Relaxed structures: MgLaCu

One point defect at a time was put into MgLaCu: Cu vacancy (9-fold site); La-on-Cu antisite (9-fold site); La vacancy. The perfect cell has 27 atoms. Its lattice was held, and the atoms relaxed.

MgLaCu (P-62m), relaxed in r2SCAN:
{"group": "P-62m", "cell": {"a": 7.838, "c": 4.036}, "sites": [["Cu", "1b", 0, 0, 0.5], ["Cu", "2c", "1/3", "2/3", 0], ["La", "3g", 0, 0.5789, 0.5], ["Mg", "3f", 0, 0.2316, 0]]}

A neutral Cu vacancy (9-fold site) in MgLaCu (P-62m), 27-atom cell, relaxed in r2SCAN:
{"group": "R3", "cell": {"a": 13.576, "c": 12.107}, "sites": [["Cu", "3a", 0, 0, 0.1679], ["Cu", "3a", 0, 0, 0.8329], ["Cu", "9b", 0.0005, 0.3327, 0.4998], ["Cu", "9b", 0.001, 0.6668, 0.6667], ["La", "9b", 0.1921, 0.473, 0.3343], ["La", "9b", 0.1924, 0.4719, 0.997], ["La", "9b", 0.1924, 0.4731, 0.6685], ["Mg", "9b", 0.07, 0.587, 0.1661], ["Mg", "9b", 0.0755, 0.5883, 0.8344], ["Mg", "9b", 0.0782, 0.8233, 0.8329]]}

A neutral Cu vacancy (9-fold site) in MgLaCu (P-62m), 27-atom cell, relaxed in PBEsol:
{"group": "R3", "cell": {"a": 13.101, "c": 12.432}, "sites": [["Cu", "3a", 0, 0, 0.1689], ["Cu", "3a", 0, 0, 0.8318], ["Cu", "9b", 0, 0.6667, 0.6667], ["Cu", "9b", 0.0006, 0.3322, 0.4998], ["La", "9b", 0.1926, 0.4712, 0.9967], ["La", "9b", 0.1934, 0.4722, 0.3346], ["La", "9b", 0.1936, 0.4723, 0.6685], ["Mg", "9b", 0.0727, 0.586, 0.1664], ["Mg", "9b", 0.0764, 0.5869, 0.8336], ["Mg", "9b", 0.0793, 0.5868, 0.5001]]}

A neutral La-on-Cu antisite (9-fold site) in MgLaCu (P-62m), 27-atom cell, relaxed in r2SCAN:
{"group": "R3", "cell": {"a": 13.576, "c": 12.107}, "sites": [["Cu", "3a", 0, 0, 0.1823], ["Cu", "3a", 0, 0, 0.8265], ["Cu", "9b", 0.0005, 0.3365, 0.1665], ["Cu", "9b", 0.0099, 0.6686, 0.6687], ["La", "3a", 0, 0, 0.4704], ["La", "9b", 0.1857, 0.4568, 0.9913], ["La", "9b", 0.1868, 0.0532, 0.0046], ["La", "9b", 0.1895, 0.4696, 0.3376], ["Mg", "9b", 0.0686, 0.5863, 0.1655], ["Mg", "9b", 0.0751, 0.824, 0.8313], ["Mg", "9b", 0.0758, 0.5888, 0.8414]]}

A neutral La-on-Cu antisite (9-fold site) in MgLaCu (P-62m), 27-atom cell, relaxed in PBEsol:
{"group": "R3", "cell": {"a": 13.101, "c": 12.432}, "sites": [["Cu", "3a", 0, 0, 0.181], ["Cu", "3a", 0, 0, 0.8309], ["Cu", "9b", 0.0006, 0.338, 0.1663], ["Cu", "9b", 0.0079, 0.6698, 0.6685], ["La", "3a", 0, 0, 0.4704], ["La", "9b", 0.185, 0.4581, 0.9918], ["La", "9b", 0.1883, 0.055, 0.0065], ["La", "9b", 0.1926, 0.472, 0.3351], ["Mg", "9b", 0.0656, 0.5825, 0.1656], ["Mg", "9b", 0.0751, 0.5868, 0.8387], ["Mg", "9b", 0.0784, 0.8285, 0.8333]]}

A neutral La vacancy in MgLaCu (P-62m), 27-atom cell, relaxed in r2SCAN:
26
Lattice="7.8384 0 4.0357 -3.9192 6.7882 4.0357 -3.9192 -6.7882 4.0357" pbc="T T T"
Mg -1.817 0 2.026
Cu 7.539 0 3.923
La -1.518 -2.765 4.009
Cu 0.096 0 3.986
La -1.518 2.765 4.009
La 3.239 0 4.086
Mg -2.918 -5.271 5.829
Mg -2.918 5.271 5.829
Cu -3.823 -2.336 5.959
Cu -3.823 2.336 5.959
Cu -0.002 -4.461 6.095
Cu 3.948 -2.237 6.106
Mg 0.872 -1.527 6.134
Mg 0.872 1.527 6.134
Cu 3.948 2.237 6.106
Cu -0.002 4.461 6.095
Mg -1.92 0 6.242
La 2.23 -3.931 8.057
La -1.675 -2.91 8.097
La 3.323 0 8.121
La -1.675 2.91 8.097
La 2.23 3.931 8.057
Cu 0.023 0 8.204
Mg -2.099 0 9.881
Mg 0.975 -1.554 10.221
Mg 0.975 1.554 10.221

A neutral La vacancy in MgLaCu (P-62m), 27-atom cell, relaxed in PBEsol:
26
Lattice="7.5638 0 4.1439 -3.7819 6.5505 4.1439 -3.7819 -6.5505 4.1439" pbc="T T T"
Mg -1.764 0 2.073
La -1.462 -2.653 4.109
Cu 0.084 0 4.096
Cu 7.3 0 4.053
La -1.462 2.653 4.109
La 3.127 0 4.202
Mg -2.781 -5.058 6.014
Mg -2.781 5.058 6.014
Cu -3.691 -2.268 6.115
Cu -3.691 2.268 6.115
Cu -0.014 -4.292 6.266
Cu 3.81 -2.172 6.265
Mg 0.84 -1.502 6.28
Mg 0.84 1.502 6.28
Cu 3.81 2.172 6.265
Cu -0.014 4.292 6.266
Mg -1.934 0 6.424
La 2.158 -3.8 8.273
La -1.612 -2.787 8.328
La 3.189 0 8.299
La -1.612 2.787 8.328
La 2.158 3.8 8.273
Cu 0.021 0 8.398
Mg -2.036 0 10.17
Mg 0.959 -1.515 10.479
Mg 0.959 1.515 10.479
